Relaxed structures: ZnSnO3

In ZnSnO3, a fraction x of the Zn atoms was replaced by Cd. Every composition used one cell of 10 atoms with 2 of these sites, and the atoms and the lattice relaxed.

ZnSnO3 (R3c), relaxed in PBEsol+D3 (SIESTA):
{"group": "R3c", "cell": {"a": 5.312, "c": 13.891}, "sites": [["O", "18b", 0.0016, 0.3, 0.0977], ["Sn", "6a", 0, 0, 0.4943], ["Zn", "6a", 0, 0, 0.214]]}

ZnCdSn2O6 (R3), relaxed in PBEsol (VASP):
{"group": "R3", "cell": {"a": 5.415, "c": 14.114}, "sites": [["Cd", "3a", 0, 0, 0.726], ["O", "9b", 0.0157, 0.6499, 0.2592], ["O", "9b", 0.0253, 0.4011, 0.7634], ["Sn", "3a", 0, 0, 0.5009], ["Sn", "3a", 0, 0, 0.9961], ["Zn", "3a", 0, 0, 0.2121]]}

ZnCdSn2O6 (R3), relaxed in PBEsol+D3 (SIESTA):
{"group": "R3", "cell": {"a": 5.448, "c": 14.016}, "sites": [["Cd", "3a", 0, 0, 0.7251], ["O", "9b", 0.0104, 0.6984, 0.5937], ["O", "9b", 0.0312, 0.4, 0.7644], ["Sn", "3a", 0, 0, 0.4979], ["Sn", "3a", 0, 0, 0.9932], ["Zn", "3a", 0, 0, 0.2124]]}

CdSnO3 (R3c), relaxed in PBEsol (VASP):
{"group": "R3c", "cell": {"a": 5.545, "c": 14.074}, "sites": [["Cd", "6a", 0, 0, 0.2263], ["O", "18b", 0.0153, 0.3969, 0.7589], ["Sn", "6a", 0, 0, 0.4985]]}

CdSnO3 (R3c), relaxed in PBEsol+D3 (SIESTA):
{"group": "R3c", "cell": {"a": 5.58, "c": 14.002}, "sites": [["Cd", "6a", 0, 0, 0.2739], ["O", "18b", 0.0624, 0.3533, 0.5736], ["Sn", "6a", 0, 0, 0.0039]]}
